Relaxed structures: Cu2PbGeSe4

In Cu2PbGeSe4, every Ge atom was replaced by Si, Ti or Sn. Each began in the structure of Cu2PbGeSe4, and the atoms and the lattice relaxed within its symmetry.

Cu2PbGeSe4 (I-4), unstable to distortion according to a learned potential, relaxed in PBE (GPAW):
{"group": "I-4", "cell": {"a": 5.894, "c": 12.067}, "sites": [["Cu", "2a", 0, 0, 0], ["Cu", "2c", 0, 0.5, 0.25], ["Ge", "2b", 0, 0, 0.5], ["Pb", "2d", 0, 0.5, 0.75], ["Se", "8g", 0.2105, 0.2842, 0.3907]]}

Cu2PbSnSe4 (I-4), held on the lattice of Cu2PbGeSe4, relaxed in PBE (GPAW):
{"group": "I-4", "cell": {"a": 5.894, "c": 12.067}, "sites": [["Cu", "2a", 0, 0, 0], ["Cu", "2c", 0, 0.5, 0.25], ["Pb", "2d", 0, 0.5, 0.75], ["Se", "8g", 0.2002, 0.7249, 0.1146], ["Sn", "2b", 0, 0, 0.5]]}
